Lu4CO3 (Cmmm)

Lu4CO3 was built from Sc4CS3 (Cmmm) by replacing Sc by Lu, then replacing S by O.

How was it computed?
r2SCAN: meta-GGA DFT (VASP), gave the structure
PBEsol: plane-wave DFT (VASP), relaxed for itself
SevenNet-0: machine-learned potential, relaxed for itself

Computing times, on virtual CPUs of a shared Intel Xeon server
Method | k-points | One run
r2SCAN (VASP) | 7×7×11 | not given
r2SCAN (GPAW) | 7×7×11 | 8 min on 8 CPUs
PBEsol (VASP) | 7×7×11 | not given
SevenNet-0 | n/a | under 1 s on 1 CPU
One run is the wall time to compute the 8-atom cell from scratch, at fixed geometry with those k-points, plus any analysis of its bands, orbitals and charges, which differs between methods.

The formation energy's elemental references include diamond-cubic C. The density of states is a broadened average over interpolated bands, and can be 20% or more from the value at the Fermi level itself.

Where are the atoms?
The crystal is orthorhombic (Cmmm). Its primitive cell in JSON:
{"lattice_angstrom": [[3.3526, -4.734, 0.0], [3.3526, 4.734, 0.0], [0.0, 0.0, 3.3642]], "species": ["C", "O", "O", "O", "Lu", "Lu", "Lu", "Lu"], "fractional": [[0.5, 0.5, 0.5], [0.0, 0.0, 0.5], [0.0, 0.5, 0.0], [0.5, 0.0, 0.0], [0.2578, 0.2578, 0.0], [0.7422, 0.7422, 0.0], [0.7453, 0.2547, 0.5], [0.2547, 0.7453, 0.5]]}

What does the calculation predict?
Property | r2SCAN | PBEsol | SevenNet-0
Formation energy (eV/atom) | −2.567 | −2.423 | −2.420
Volume per atom (Å³) | 13.35 | 13.05 | 13.50
Bulk modulus (GPa) | n/a | n/a | 140
Density of states at E_F (states/eV per atom) | 0.25 | 0.26 | n/a

It has no band gap in r2SCAN, and the states at the Fermi level are mainly Lu d.

What is known of its stability?
At 0 K, SevenNet-0 finds it unstable, with imaginary vibration at the zone centre (down to 144i cm⁻¹).